Relaxed structures: PtPdTe3S

In PtPdTe3S, every Pd atom was replaced by Ti, V or Sn. Each began in the structure of PtPdTe3S, and the atoms and the lattice relaxed within its symmetry.

PtPdTe3S (P3m1), relaxed in HSE06+D3(BJ) (our DFT code):
{"group": "P3m1", "cell": {"a": 3.906, "c": 9.563}, "sites": [["Pd", "1b", "1/3", "2/3", 0.4807], ["Pt", "1b", "1/3", "2/3", 0.0098], ["S", "1a", 0, 0, 0.3677], ["Te", "1a", 0, 0, 0.8652], ["Te", "1c", "2/3", "1/3", 0.1562], ["Te", "1c", "2/3", "1/3", 0.6204]]}

PtVTe3S (P3m1), spin-polarized, relaxed in r2SCAN+D3(BJ) (our DFT code):
{"group": "P3m1", "cell": {"a": 3.86, "c": 11.051}, "sites": [["Pt", "1b", "1/3", "2/3", 0.0008], ["S", "1a", 0, 0, 0.3902], ["Te", "1a", 0, 0, 0.8706], ["Te", "1c", "2/3", "1/3", 0.133], ["Te", "1c", "2/3", "1/3", 0.6309], ["V", "1b", "1/3", "2/3", 0.4745]]}

PtVTe3S (P3m1), spin-polarized, relaxed in HSE06+D3(BJ) (our DFT code):
{"group": "P3m1", "cell": {"a": 3.842, "c": 10.43}, "sites": [["Pt", "1b", "1/3", "2/3", 0.0054], ["S", "1a", 0, 0, 0.3774], ["Te", "1a", 0, 0, 0.8692], ["Te", "1c", "2/3", "1/3", 0.1409], ["Te", "1c", "2/3", "1/3", 0.6342], ["V", "1b", "1/3", "2/3", 0.4729]]}

PtSnTe3S (P3m1), relaxed in HSE06+D3(BJ) (our DFT code):
{"group": "P3m1", "cell": {"a": 3.98, "c": 10.526}, "sites": [["Pt", "1b", "1/3", "2/3", 0.0121], ["S", "1a", 0, 0, 0.3454], ["Sn", "1b", "1/3", "2/3", 0.4758], ["Te", "1a", 0, 0, 0.885], ["Te", "1c", "2/3", "1/3", 0.1387], ["Te", "1c", "2/3", "1/3", 0.643]]}

PtSnTe3S (P3m1), relaxed in rev-vdW-DF2 (CP2K):
{"group": "P3m1", "cell": {"a": 4.092, "c": 11.115}, "sites": [["Pt", "1b", "1/3", "2/3", 0.0141], ["S", "1a", 0, 0, 0.3431], ["Sn", "1b", "1/3", "2/3", 0.4747], ["Te", "1a", 0, 0, 0.8893], ["Te", "1c", "2/3", "1/3", 0.1388], ["Te", "1c", "2/3", "1/3", 0.64]]}

PtTiTe3S (P3m1), held on the lattice of PtPdTe3S, spin-polarized, relaxed in rVV10 (our DFT code):
{"group": "P3m1", "cell": {"a": 4.029, "c": 10.301}, "sites": [["Pt", "1b", "1/3", "2/3", 0.0072], ["S", "1a", 0, 0, 0.3772], ["Te", "1a", 0, 0, 0.8731], ["Te", "1c", "2/3", "1/3", 0.1417], ["Te", "1c", "2/3", "1/3", 0.6327], ["Ti", "1b", "1/3", "2/3", 0.468]]}

PtTiTe3S (P3m1), held on the lattice of PtPdTe3S, spin-polarized, relaxed in r2SCAN+D3(BJ) (our DFT code):
{"group": "P3m1", "cell": {"a": 3.948, "c": 10.008}, "sites": [["Pt", "1b", "1/3", "2/3", 0.0067], ["S", "1a", 0, 0, 0.3747], ["Te", "1a", 0, 0, 0.8724], ["Te", "1c", "2/3", "1/3", 0.1413], ["Te", "1c", "2/3", "1/3", 0.6354], ["Ti", "1b", "1/3", "2/3", 0.4695]]}

PtTiTe3S (P3m1), held on the lattice of PtPdTe3S, spin-polarized, relaxed in HSE06+D3(BJ) (our DFT code):
{"group": "P3m1", "cell": {"a": 3.905, "c": 9.559}, "sites": [["Pt", "1b", "1/3", "2/3", 0.0095], ["S", "1a", 0, 0, 0.3708], ["Te", "1a", 0, 0, 0.8715], ["Te", "1c", "2/3", "1/3", 0.1475], ["Te", "1c", "2/3", "1/3", 0.6354], ["Ti", "1b", "1/3", "2/3", 0.4653]]}
